Relaxed structures from a DFT study of interstitial Cu in BN (F-43m)

They can include metastable forms and reference structures, such as a clean host or a free molecule. Learned potentials proposed many of the starting structures, and made any amorphous part.

A periodic cell (B64CuN64, charge +1), relaxed in r2SCAN with forces of up to 0.21 eV/Å left:
129
Lattice="-7.2194 0 7.2194 0 7.2194 7.2194 -7.2194 7.2194 0" pbc="T T T"
B -1.807 1.809 0.013
B -3.544 3.544 0.049
B -0.098 0.1 0.078
B -5.603 5.604 0.273
B -1.828 0.015 1.827
B -3.615 1.81 1.817
B -0.014 1.829 1.827
B -5.41 3.613 1.818
B -1.809 3.616 1.817
B -7.261 5.436 1.844
B -3.612 5.412 1.819
B -5.435 7.262 1.845
N -2.714 2.715 2.716
N -4.519 4.52 2.711
N -6.331 6.332 2.721
N -8.134 8.135 2.722
B -3.592 0.03 3.59
B -5.417 1.827 3.598
B -1.813 1.815 3.62
B -7.218 3.616 3.609
B -3.615 3.617 3.614
B -0.029 3.593 3.59
B -9.009 5.419 3.595
B -5.421 5.422 3.619
B -1.825 5.418 3.599
B -7.231 7.232 3.623
B -3.614 7.219 3.609
B -5.418 9.01 3.595
N -4.518 2.716 4.512
N -6.322 4.518 4.513
N -2.715 4.52 4.512
N -8.125 6.322 4.514
N -4.516 6.323 4.513
N -9.928 8.133 4.518
N -6.321 8.126 4.514
N -8.132 9.93 4.518
B -5.43 0.149 5.404
B -7.236 1.825 5.423
B -3.608 1.824 5.414
B -8.998 3.587 5.414
B -5.42 3.619 5.418
B -1.823 3.609 5.414
B -10.658 5.332 5.408
B -7.222 5.419 5.418
B -3.617 5.421 5.418
B -0.146 5.431 5.405
B -9.021 7.226 5.415
B -5.418 7.223 5.418
B -1.823 7.237 5.423
B -7.226 9.023 5.415
B -3.586 8.999 5.414
B -5.333 10.66 5.407
N -6.325 2.716 6.32
N -8.122 4.511 6.318
N -4.518 4.519 6.318
N -9.916 6.308 6.321
N -6.321 6.322 6.317
N -2.715 6.326 6.32
N -11.736 8.148 6.323
N -8.124 8.125 6.316
N -4.51 8.123 6.318
N -9.932 9.933 6.317
N -6.307 9.916 6.321
N -8.147 11.737 6.323
B -5.43 1.829 7.236
B -7.226 3.615 7.227
B -3.617 3.618 7.219
B -9.016 5.41 7.233
B -5.42 5.42 7.221
B -1.828 5.431 7.236
B -10.837 7.223 7.214
B -7.222 7.223 7.218
B -3.614 7.227 7.227
B -9.027 9.028 7.214
B -5.408 9.017 7.233
B -7.222 10.838 7.214
N -8.128 2.718 8.134
N -9.92 4.513 8.138
N -6.322 4.517 8.122
N -8.125 6.321 8.119
N -4.516 6.323 8.122
N -9.933 8.121 8.111
N -6.32 8.126 8.12
N -2.717 8.129 8.133
N -11.736 9.934 8.121
N -8.12 9.934 8.111
N -4.512 9.921 8.138
N -9.933 11.737 8.121
N -11.743 6.352 8.164
N -13.558 8.163 8.156
N -6.352 11.744 8.164
N -8.162 13.559 8.155
B -5.422 3.61 9.019
B -7.231 5.418 9.016
B -3.609 5.424 9.019
B -9.029 7.221 9.018
B -5.417 7.232 9.016
B -10.832 9.026 9.015
B -7.22 9.03 9.018
B -9.024 10.833 9.015
N -8.134 4.518 9.923
N -9.934 6.321 9.921
N -6.33 6.331 9.905
N -11.735 8.128 9.925
N -8.125 8.126 9.917
N -4.517 8.136 9.923
N -13.543 9.931 9.927
N -9.921 9.923 9.908
N -6.32 9.936 9.921
N -11.727 11.729 9.909
N -8.126 11.736 9.925
N -9.93 13.545 9.928
B -5.423 5.424 10.736
B -7.229 7.23 10.818
B -9.023 9.024 10.822
B -10.815 10.816 10.805
N -13.587 11.706 11.648
N -11.706 13.591 11.646
N -8.152 6.337 11.718
N -9.924 8.116 11.722
N -6.337 8.154 11.718
N -11.708 9.87 11.683
N -8.115 9.925 11.723
N -9.869 11.709 11.683
Cu -12.604 12.609 12.939
N -8.154 8.155 13.548
N -9.883 9.885 13.543
N -11.47 11.469 13.451
N -13.711 13.712 13.648

A periodic cell (B64CuN64, charge +3), relaxed in r2SCAN with forces of up to 0.19 eV/Å left:
129
Lattice="-7.2194 0 7.2194 0 7.2194 7.2194 -7.2194 7.2194 0" pbc="T T T"
B -3.585 3.6 0.032
B -5.426 5.441 0.034
B -0.023 1.783 1.769
B -1.812 3.59 1.792
B -3.603 5.421 1.82
B -5.434 7.213 1.792
N -2.714 2.704 2.693
N -4.512 4.513 2.699
N -6.321 6.311 2.692
N -8.132 8.112 2.688
B -0.084 3.562 3.532
B -5.459 8.938 3.532
B -3.592 0.034 3.582
B -5.414 1.814 3.603
B -1.827 1.79 3.581
B -7.213 3.611 3.603
B -3.615 3.607 3.601
B -8.995 5.433 3.583
B -5.418 5.41 3.601
B -1.816 5.41 3.609
B -7.235 7.197 3.583
B -3.614 7.208 3.609
N -4.513 2.707 4.505
N -6.319 4.511 4.505
N -2.712 4.507 4.505
N -8.119 6.321 4.502
N -4.518 6.312 4.505
N -9.922 8.127 4.502
N -6.342 8.091 4.489
N -8.152 9.902 4.49
B -5.812 10.424 5.208
B -5.427 0.034 5.421
B -7.219 1.807 5.413
B -3.614 1.812 5.407
B -8.993 3.599 5.421
B -5.417 3.609 5.407
B -1.828 3.604 5.408
B -7.213 5.411 5.407
B -3.615 5.41 5.408
B -0.052 5.408 5.429
B -5.421 7.195 5.407
B -1.809 7.215 5.415
B -8.993 7.251 5.396
B -7.292 8.95 5.375
B -3.617 8.971 5.427
B -10.659 5.593 5.529
N -6.32 2.706 6.311
N -8.116 4.515 6.319
N -4.516 4.509 6.312
N -6.32 6.313 6.313
N -2.714 6.311 6.313
N -11.729 8.129 6.32
N -8.121 8.123 6.319
N -4.523 8.102 6.32
N -9.931 9.924 6.313
N -8.141 11.721 6.32
N -9.837 6.407 6.367
N -6.366 9.878 6.358
B -5.422 1.807 7.211
B -7.218 3.604 7.211
B -3.617 3.609 7.209
B -8.98 5.424 7.242
B -5.416 5.407 7.208
B -1.815 5.417 7.213
B -7.207 7.216 7.218
B -3.608 7.209 7.213
B -0.011 7.215 7.21
B -10.821 7.265 7.244
B -9.028 9.037 7.218
B -5.406 8.994 7.23
B -1.81 9.014 7.21
B -7.249 10.838 7.231
N -8.132 2.702 8.104
N -9.894 4.535 8.144
N -6.322 4.509 8.117
N -11.71 6.349 8.144
N -8.107 6.327 8.13
N -4.516 6.311 8.117
N -13.543 8.113 8.104
N -9.917 8.138 8.131
N -6.313 8.122 8.122
N -2.714 8.117 8.108
N -11.736 9.922 8.117
N -8.123 9.931 8.123
N -4.513 9.93 8.111
N -9.933 11.729 8.117
N -6.315 11.731 8.112
N -8.127 13.531 8.108
B -5.434 3.591 8.991
B -7.229 5.41 9.004
B -3.588 5.437 8.991
B -9.02 7.224 9.032
B -5.407 7.237 9.003
B -1.806 7.218 9.004
B -10.835 9.014 9.005
B -7.215 9.029 9.025
B -3.611 9.022 9.01
B -9.009 10.837 9.004
B -5.414 10.83 9.021
B -7.223 12.634 9.011
N -8.14 4.511 9.905
N -9.922 6.321 9.933
N -6.337 6.337 9.903
N -11.734 8.101 9.903
N -8.119 8.125 9.929
N -4.512 8.13 9.912
N -13.56 9.903 9.897
N -9.908 9.907 9.902
N -6.315 9.93 9.92
N -11.737 11.727 9.892
N -8.116 11.732 9.913
N -9.928 13.537 9.915
B -5.448 5.509 10.706
B -10.74 10.792 10.709
B -7.232 7.234 10.835
B -9.011 9.012 10.836
N -8.128 6.315 11.729
N -9.928 8.115 11.73
N -6.322 8.128 11.727
N -11.792 9.779 11.706
N -8.117 9.923 11.727
N -13.679 11.671 11.712
N -9.851 11.738 11.726
N -11.723 13.619 11.727
Cu -11.822 11.646 12.031
N -8.127 8.119 13.526
N -9.941 9.932 13.52
N -13.531 13.524 13.521
N -11.547 11.92 13.757

A periodic cell (B64CuN64, net moment 1 μB), relaxed in r2SCAN with forces of up to 0.28 eV/Å left:
129
Lattice="-7.2194 0 7.2194 0 7.2194 7.2194 -7.2194 7.2194 0" pbc="T T T"
B -0.059 0.06 0.018
B -3.547 3.549 0.004
B -5.659 5.664 0.631
B -1.819 0.008 1.812
B -3.608 1.804 1.809
B -5.406 3.582 1.838
B -1.802 3.609 1.81
B -7.249 5.435 1.838
B -3.58 5.407 1.838
B -5.434 7.251 1.837
N -2.708 2.709 2.714
N -4.507 4.508 2.724
N -8.128 8.129 2.716
N -6.33 6.332 2.756
B -1.808 1.809 3.616
B -3.609 3.61 3.621
B -5.418 5.419 3.628
B -7.229 7.231 3.633
N -4.515 2.71 4.512
N -6.321 4.513 4.513
N -2.709 4.516 4.512
N -8.129 6.321 4.516
N -4.512 6.323 4.513
N -9.933 8.123 4.515
N -6.32 8.131 4.516
N -8.122 9.934 4.515
B -5.482 0.12 5.363
B -3.615 1.809 5.415
B -5.419 3.613 5.415
B -1.808 3.616 5.415
B -10.716 5.34 5.379
B -7.224 5.417 5.416
B -3.611 5.42 5.414
B -0.122 5.485 5.362
B -9.029 7.22 5.417
B -5.415 7.225 5.415
B -7.219 9.029 5.417
B -5.336 10.713 5.379
N -6.325 2.714 6.312
N -8.123 4.51 6.312
N -4.515 4.517 6.314
N -9.927 6.302 6.314
N -6.319 6.321 6.314
N -2.713 6.326 6.312
N -11.753 8.127 6.314
N -8.124 8.125 6.314
N -4.508 8.124 6.313
N -9.931 9.932 6.313
N -6.3 9.927 6.313
N -8.126 11.754 6.314
B -9.023 1.804 7.217
B -5.43 1.816 7.226
B -7.225 3.612 7.221
B -3.613 3.615 7.217
B -9.024 5.406 7.223
B -5.417 5.419 7.218
B -1.815 5.431 7.226
B -10.84 7.211 7.222
B -7.221 7.222 7.216
B -3.61 7.226 7.221
B -9.028 9.029 7.212
B -5.405 9.025 7.223
B -7.21 10.841 7.223
N -8.125 2.713 8.126
N -9.918 4.503 8.128
N -6.32 4.516 8.117
N -8.126 6.318 8.113
N -4.514 6.321 8.117
N -9.932 8.123 8.105
N -6.316 8.127 8.114
N -2.712 8.126 8.126
N -13.551 8.153 8.132
N -11.737 9.932 8.115
N -8.122 9.933 8.105
N -4.502 9.92 8.127
N -9.93 11.738 8.115
N -8.151 13.552 8.133
N -11.665 6.362 8.246
N -6.359 11.669 8.246
B -7.226 1.821 9.032
B -5.419 3.611 9.019
B -7.226 5.417 9.017
B -3.61 5.42 9.019
B -9.031 7.221 9.011
B -5.415 7.227 9.017
B -10.836 9.025 9.014
B -7.219 9.033 9.012
B -9.024 10.837 9.014
N -8.126 4.515 9.922
N -9.922 6.317 9.927
N -6.325 6.326 9.907
N -11.738 8.135 9.931
N -8.131 8.133 9.899
N -4.513 8.128 9.922
N -13.542 9.932 9.925
N -9.924 9.925 9.9
N -6.315 9.923 9.927
N -11.73 11.731 9.911
N -8.135 11.74 9.931
N -9.931 13.543 9.925
B -7.224 3.612 10.822
B -9.043 5.423 10.811
B -5.418 5.42 10.79
B -10.833 7.223 10.824
B -7.238 7.24 10.793
B -3.611 7.225 10.823
B -12.632 9.014 10.813
B -9.027 9.028 10.81
B -5.421 9.044 10.811
B -10.816 10.818 10.799
B -7.222 10.835 10.823
B -9.013 12.634 10.813
N -8.181 6.34 11.67
N -9.93 8.124 11.713
N -6.338 8.182 11.671
N -11.716 9.874 11.672
N -8.123 9.932 11.713
N -13.539 11.737 11.695
N -9.873 11.719 11.673
N -11.736 13.539 11.697
B -9.048 7.242 12.623
B -10.811 9.008 12.623
B -7.241 9.049 12.623
B -9.007 10.813 12.623
N -11.458 11.46 13.378
Cu -12.648 12.626 13.387
N -13.814 13.818 13.354
N -8.168 8.169 13.532
N -9.878 9.879 13.535

A periodic cell (B64CuN64, charge +2, net moment 1 μB), relaxed in r2SCAN with forces of up to 0.24 eV/Å left:
129
Lattice="-7.2194 0 7.2194 0 7.2194 7.2194 -7.2194 7.2194 0" pbc="T T T"
N -2.714 2.679 2.645
N -4.534 4.489 2.646
N -6.311 6.306 2.688
N -8.124 8.119 2.684
B -3.825 3.372 3.267
B -1.805 1.788 3.585
B -5.421 5.406 3.587
B -7.22 7.213 3.587
N -4.646 2.518 4.383
N -6.34 4.505 4.478
N -8.125 6.308 4.481
N -4.502 6.332 4.477
N -9.927 8.092 4.472
N -6.319 8.117 4.482
N -8.109 9.93 4.475
N -2.407 4.793 4.591
Cu -3.617 3.715 5.046
B -5.587 3.602 5.413
B -7.241 5.418 5.391
B -3.534 5.62 5.39
B -9.019 7.197 5.386
B -5.426 7.227 5.39
B -10.841 8.871 5.383
B -7.212 9.011 5.387
B -8.849 10.874 5.405
N -6.348 2.686 6.303
N -8.128 4.504 6.287
N -9.93 6.307 6.286
N -6.325 6.314 6.283
N -2.679 6.374 6.336
N -11.745 8.09 6.297
N -8.125 8.111 6.281
N -4.515 8.115 6.287
N -9.907 9.892 6.335
N -6.32 9.919 6.285
N -8.064 11.751 6.333
N -4.566 4.529 6.383
B -5.42 1.791 7.205
B -7.242 3.609 7.207
B -9.028 5.407 7.184
B -5.447 5.433 7.216
B -10.826 7.197 7.2
B -7.229 7.211 7.182
B -3.617 7.234 7.21
B -9.01 8.997 7.204
B -5.427 9.009 7.175
B -7.202 10.818 7.206
B -9.004 12.645 7.222
B -10.834 10.822 7.289
N -8.129 2.702 8.098
N -9.931 4.501 8.086
N -6.329 4.506 8.097
N -11.729 6.306 8.098
N -8.127 6.308 8.082
N -4.52 6.313 8.09
N -13.534 8.113 8.1
N -9.93 8.112 8.091
N -6.328 8.108 8.077
N -2.709 8.116 8.094
N -11.741 9.912 8.11
N -8.125 9.917 8.086
N -4.524 9.908 8.078
N -9.92 11.733 8.106
N -6.317 11.726 8.093
N -8.111 13.539 8.109
B -3.635 8.97 8.947
B -5.462 10.798 8.946
B -7.219 1.8 9.001
B -9.023 3.613 8.975
B -5.424 3.606 9.007
B -10.82 5.408 8.974
B -7.221 5.407 8.982
B -3.614 5.414 9.002
B -12.629 7.212 9.004
B -9.027 7.216 8.977
B -5.43 7.192 8.973
B -1.805 7.214 9.005
B -10.829 9.012 9.004
B -7.244 9.004 8.97
B -9.021 10.818 9.002
B -7.217 12.627 9.006
N -8.114 4.511 9.88
N -9.923 6.32 9.879
N -6.324 6.305 9.886
N -11.729 8.117 9.899
N -8.13 8.111 9.884
N -4.535 8.079 9.861
N -13.539 9.922 9.898
N -9.927 9.918 9.894
N -6.352 9.9 9.864
N -11.733 11.726 9.894
N -8.123 11.722 9.896
N -9.929 13.528 9.896
B -8.954 5.477 10.731
B -5.508 8.924 10.717
B -7.205 3.612 10.789
B -5.415 5.406 10.793
B -10.819 7.234 10.786
B -7.219 7.215 10.774
B -3.622 7.188 10.784
B -12.634 9.021 10.802
B -9.027 9.019 10.794
B -10.832 10.82 10.799
B -7.244 10.81 10.785
B -9.028 12.623 10.801
N -8.076 6.358 11.712
N -9.921 8.122 11.701
N -6.344 8.091 11.695
N -11.733 9.92 11.7
N -8.127 9.917 11.698
N -13.534 11.732 11.7
N -9.93 11.723 11.698
N -11.736 13.524 11.697
B -7.182 5.43 12.613
B -5.423 7.194 12.599
B -8.999 7.254 12.611
B -10.833 9.023 12.604
B -7.239 9.009 12.599
B -12.633 10.822 12.603
B -9.032 10.824 12.602
B -10.829 12.622 12.603
N -8.117 8.13 13.515
N -9.928 9.919 13.505
N -11.733 11.723 13.504
N -13.524 13.537 13.517
B -7.214 7.22 14.418
B -9.028 9.025 14.413
B -10.833 10.819 14.397
B -12.626 12.625 14.411

A periodic cell (B64CuN64, charge +1), relaxed in r2SCAN with forces of up to 0.12 eV/Å left:
129
Lattice="-7.2194 0 7.2194 0 7.2194 7.2194 -7.2194 7.2194 0" pbc="T T T"
N -8.162 8.313 2.476
N -2.738 2.761 2.673
N -4.498 4.501 2.702
N -6.253 6.281 2.67
B -1.694 2.061 3.398
B -5.414 1.807 3.619
B -7.194 3.586 3.612
B -3.615 3.621 3.616
B -5.365 5.366 3.617
B -6.942 6.989 3.729
Cu -8.7 7.516 3.938
N -4.517 2.72 4.521
N -6.264 4.464 4.524
N -2.703 4.514 4.51
N -7.907 6.067 4.469
N -4.496 6.306 4.516
N -6.278 8.091 4.525
N -8.108 9.96 4.483
N -10.156 8.101 4.698
B -5.433 0.003 5.433
B -7.213 1.809 5.42
B -9.013 3.606 5.42
B -5.396 3.599 5.425
B -1.81 3.624 5.416
B -3.598 5.411 5.424
B -0.001 5.417 5.416
B -5.378 7.204 5.447
B -7.225 9.014 5.406
B -5.416 10.821 5.408
B -3.68 1.862 5.476
B -7.154 5.338 5.471
B -9.25 7.351 5.686
N -6.308 2.71 6.322
N -8.11 4.503 6.33
N -4.5 4.515 6.328
N -6.297 6.307 6.337
N -2.702 6.317 6.318
N -4.505 8.119 6.315
N -9.931 9.948 6.333
N -6.325 9.914 6.304
N -8.121 11.731 6.314
N -9.957 6.287 6.37
N -11.773 8.134 6.362
N -8.147 8.135 6.353
B -7.212 0.007 7.217
B -9.022 1.822 7.2
B -7.208 3.622 7.212
B -9.016 5.404 7.233
B -5.396 5.414 7.239
B -7.216 7.208 7.234
B -3.614 7.221 7.212
B -12.641 9.032 7.237
B -5.417 9.016 7.214
B -10.823 10.845 7.237
B -7.222 10.823 7.213
B -9.02 12.636 7.22
B -5.417 12.629 7.217
B -10.871 7.227 7.264
B -9.035 9.055 7.255
N -8.107 2.749 8.078
N -9.928 4.519 8.112
N -6.304 4.519 8.128
N -11.737 6.313 8.128
N -8.121 6.317 8.123
N -4.5 6.32 8.132
N -13.522 8.128 8.116
N -9.933 8.127 8.134
N -6.316 8.118 8.119
N -2.732 8.134 8.084
N -11.723 9.936 8.131
N -8.119 9.925 8.123
N -4.519 9.924 8.112
N -9.917 11.74 8.13
N -6.314 11.721 8.11
N -8.112 13.543 8.117
B -1.812 7.266 8.93
B -7.166 1.859 8.959
B -9.014 3.65 8.98
B -10.825 5.414 9.025
B -7.209 5.422 9.024
B -12.615 7.223 9.015
B -9.021 7.221 9.032
B -5.413 7.219 9.027
B -10.827 9.031 9.036
B -7.216 9.018 9.027
B -3.622 9.027 9.009
B -12.614 10.842 9.028
B -9.017 10.817 9.018
B -5.413 10.82 9.021
B -10.819 12.638 9.032
B -7.211 12.615 9.01
N -8.114 4.522 9.916
N -9.923 6.316 9.925
N -6.312 6.318 9.927
N -11.725 8.12 9.929
N -8.118 8.121 9.929
N -4.514 8.125 9.932
N -13.514 9.941 9.919
N -9.921 9.927 9.929
N -6.308 9.914 9.923
N -11.72 11.74 9.931
N -8.102 11.69 9.896
N -9.914 13.544 9.933
B -7.188 3.641 10.817
B -9.018 5.421 10.829
B -10.818 7.218 10.832
B -7.216 7.219 10.832
B -12.618 9.024 10.821
B -9.018 9.024 10.833
B -10.823 10.828 10.83
B -8.966 12.534 10.818
B -12.639 12.628 10.834
B -3.703 7.21 10.876
N -8.12 6.319 11.732
N -9.921 8.121 11.732
N -6.317 8.123 11.735
N -11.728 9.924 11.727
N -8.112 9.926 11.732
N -13.534 11.734 11.729
N -9.913 11.727 11.734
N -11.764 13.511 11.747
B -9.019 7.222 12.638
B -10.823 9.025 12.63
B -10.839 12.621 12.637
N -8.116 8.128 13.536
N -9.925 9.932 13.527
N -11.737 11.722 13.531
N -13.54 13.535 13.541
B -10.831 10.826 14.431

A periodic cell (B64CuN64, charge +1), relaxed in r2SCAN with forces of up to 0.14 eV/Å left:
129
Lattice="-7.2194 0 7.2194 0 7.2194 7.2194 -7.2194 7.2194 0" pbc="T T T"
N -6.383 6.524 2.47
N -2.707 2.711 2.698
N -4.458 4.485 2.66
N -8.175 8.201 2.661
B -7.117 7.521 3.353
B -3.62 0.016 3.615
B -1.826 1.833 3.612
B -3.57 3.572 3.614
B -5.131 5.17 3.724
Cu -6.762 5.888 4.069
N -4.476 2.677 4.519
N -6.132 4.287 4.454
N -2.702 4.513 4.515
N -4.475 6.297 4.522
N -9.944 8.15 4.517
N -6.315 8.186 4.473
N -8.131 9.945 4.505
N -8.361 6.287 4.692
B -5.42 0.019 5.416
B -7.222 1.818 5.413
B -1.803 3.622 5.423
B -10.86 5.43 5.429
B -3.58 5.414 5.445
B -5.426 7.234 5.411
B -10.825 9.03 5.423
B -7.239 9.059 5.413
B -5.37 3.553 5.461
B -9.104 7.283 5.466
B -7.485 5.551 5.699
N -6.32 2.716 6.325
N -4.506 4.521 6.331
N -2.713 6.329 6.316
N -11.736 8.141 6.318
N -4.535 8.126 6.303
N -8.139 8.158 6.327
N -9.927 9.948 6.325
N -6.33 9.943 6.312
N -8.128 11.748 6.316
N -8.171 4.488 6.374
N -9.982 6.344 6.358
N -6.362 6.347 6.361
B -7.228 0.033 7.197
B -5.415 1.835 7.207
B -7.224 3.616 7.231
B -12.644 5.438 7.215
B -5.424 5.419 7.233
B -1.817 5.434 7.212
B -10.849 7.244 7.233
B -3.624 7.228 7.213
B -5.431 9.039 7.213
B -9.032 9.059 7.234
B -10.825 10.846 7.236
B -7.23 10.849 7.221
B -3.628 10.839 7.211
B -9.088 5.436 7.264
B -7.247 7.27 7.255
N -8.139 2.734 8.106
N -9.949 4.523 8.127
N -6.33 4.532 8.122
N -11.731 6.34 8.112
N -8.145 6.339 8.129
N -4.523 6.328 8.117
N -9.931 8.148 8.128
N -6.328 8.139 8.12
N -2.728 8.135 8.108
N -13.534 8.184 8.074
N -11.731 9.95 8.125
N -4.522 9.934 8.107
N -8.126 9.953 8.132
N -9.926 11.753 8.127
N -6.323 11.757 8.116
N -8.158 13.566 8.082
B -7.224 1.87 8.969
B -9.033 3.628 9.024
B -5.416 3.636 9.019
B -10.824 5.437 9.013
B -7.233 5.436 9.029
B -3.617 5.43 9.027
B -9.033 7.246 9.033
B -5.424 7.231 9.022
B -1.832 7.235 9.003
B -12.597 7.289 8.954
B -7.223 9.033 9.019
B -3.623 9.03 9.016
B -10.82 9.055 9.025
B -5.425 10.826 9.003
B -9.022 10.859 9.035
B -7.244 12.698 8.952
N -8.131 4.529 9.924
N -9.931 6.333 9.923
N -6.324 6.332 9.923
N -8.129 8.141 9.928
N -4.516 8.126 9.919
N -11.722 8.152 9.918
N -6.312 9.907 9.896
N -13.541 9.957 9.909
N -9.925 9.955 9.93
N -11.741 11.751 9.924
N -8.107 11.771 9.948
N -9.938 13.556 9.93
B -7.226 3.633 10.826
B -9.027 5.429 10.831
B -5.422 5.433 10.83
B -10.821 7.234 10.819
B -7.226 7.235 10.827
B -9.028 9.044 10.828
B -5.407 9.018 10.826
B -12.611 9.079 10.812
B -10.845 10.843 10.831
B -7.181 10.773 10.813
B -9.103 12.636 10.873
N -8.129 6.333 11.727
N -9.935 8.137 11.724
N -6.321 8.136 11.728
N -11.738 9.947 11.726
N -8.123 9.942 11.733
N -13.546 11.749 11.727
N -9.97 11.722 11.74
N -11.741 13.553 11.733
B -7.228 5.431 12.633
B -9.033 7.234 12.627
B -10.843 9.033 12.625
B -12.649 10.847 12.632
B -9.052 10.83 12.632
N -8.134 8.141 13.521
N -9.945 9.931 13.529
N -11.752 11.745 13.538
N -13.546 13.558 13.53
B -9.039 9.034 14.426

A periodic cell (B64CuN64, net moment 1 μB), relaxed in r2SCAN with forces of up to 0.27 eV/Å left:
129
Lattice="-7.2194 0 7.2194 0 7.2194 7.2194 -7.2194 7.2194 0" pbc="T T T"
B -5.407 7.194 1.803
N -2.698 2.694 2.644
N -8.038 8.048 2.638
N -4.531 4.52 2.679
N -6.299 6.28 2.698
B -8.851 8.842 3.538
B -3.659 3.701 3.558
B -5.425 5.4 3.616
B -7.18 7.153 3.607
B -3.609 7.197 3.618
B -5.41 8.997 3.616
B -7.203 10.807 3.612
N -9.707 7.812 4.344
N -4.713 2.788 4.497
N -6.337 4.509 4.52
N -2.713 4.531 4.514
N -8.066 6.237 4.512
N -4.515 6.296 4.517
N -6.306 8.086 4.514
N -8.069 9.884 4.51
Cu -3.014 2.236 4.558
B -7.211 5.382 5.419
B -3.622 5.413 5.434
B -8.978 7.13 5.398
B -5.414 7.194 5.426
B -1.804 7.196 5.423
B -7.201 8.986 5.428
B -3.608 8.999 5.422
B -8.997 10.844 5.448
B -5.408 10.804 5.42
B -7.209 12.615 5.415
B -5.48 3.631 5.456
B -4.053 2.087 5.937
N -6.371 2.7 6.346
N -8.125 4.492 6.326
N -4.528 4.525 6.339
N -9.915 6.283 6.321
N -6.318 6.297 6.329
N -2.708 6.295 6.324
N -8.121 8.094 6.316
N -4.509 8.096 6.323
N -6.309 9.897 6.321
N -8.107 11.714 6.32
N -11.788 8.035 6.39
N -9.91 9.962 6.449
B -7.24 3.594 7.238
B -9.022 5.392 7.225
B -5.422 5.41 7.241
B -10.82 7.181 7.229
B -7.218 7.199 7.228
B -3.609 7.195 7.23
B -12.657 9.024 7.25
B -9.016 8.993 7.247
B -5.412 8.998 7.225
B -1.802 8.998 7.228
B -7.213 10.795 7.224
B -3.607 10.805 7.222
B -9.025 12.609 7.226
B -5.408 12.607 7.218
B -7.212 14.412 7.216
B -10.854 10.839 7.273
N -8.119 2.683 8.13
N -9.923 4.493 8.121
N -6.322 4.495 8.139
N -11.723 6.289 8.122
N -8.121 6.298 8.13
N -4.512 6.3 8.135
N -13.537 8.097 8.126
N -9.928 8.096 8.132
N -6.312 8.099 8.129
N -2.7 8.089 8.123
N -8.114 9.898 8.13
N -4.513 9.901 8.119
N -9.929 11.72 8.137
N -6.315 11.702 8.114
N -8.108 13.496 8.104
N -11.746 9.917 8.18
B -9.013 3.594 9.018
B -10.825 5.405 9.012
B -7.217 5.399 9.035
B -9.022 7.199 9.032
B -5.407 7.202 9.041
B -14.41 8.991 9.006
B -10.833 9.004 9.045
B -7.221 9 9.027
B -3.608 8.997 9.017
B -9.023 10.803 9.029
B -5.423 10.801 9.013
B -10.822 12.601 9.024
B -7.212 12.598 9.02
B -9.008 14.38 8.997
B -12.638 10.813 9.055
N -8.119 4.491 9.936
N -9.926 6.298 9.928
N -6.313 6.299 9.938
N -11.729 8.093 9.934
N -8.122 8.099 9.933
N -4.496 8.105 9.944
N -13.535 9.901 9.933
N -9.924 9.902 9.933
N -6.332 9.903 9.914
N -11.73 11.711 9.939
N -8.112 11.694 9.919
N -9.912 13.461 9.88
B -9.016 5.409 10.83
B -7.218 7.198 10.838
B -9.023 9.002 10.836
B -5.457 9.006 10.829
B -10.825 10.807 10.837
B -7.222 10.806 10.834
B -12.624 12.615 10.839
B -9.005 12.589 10.821
B -10.776 14.353 10.807
N -8.119 6.296 11.734
N -9.925 8.097 11.737
N -6.323 8.096 11.74
N -11.728 9.9 11.736
N -8.123 9.902 11.736
N -13.529 11.709 11.735
N -9.919 11.705 11.733
N -11.718 13.509 11.734
B -7.231 9.005 12.649
B -9.023 10.806 12.642
B -10.82 12.61 12.638
B -12.631 14.406 12.635
N -8.124 8.096 13.54
N -9.924 9.9 13.542
N -11.726 11.705 13.537
N -13.533 13.504 13.533
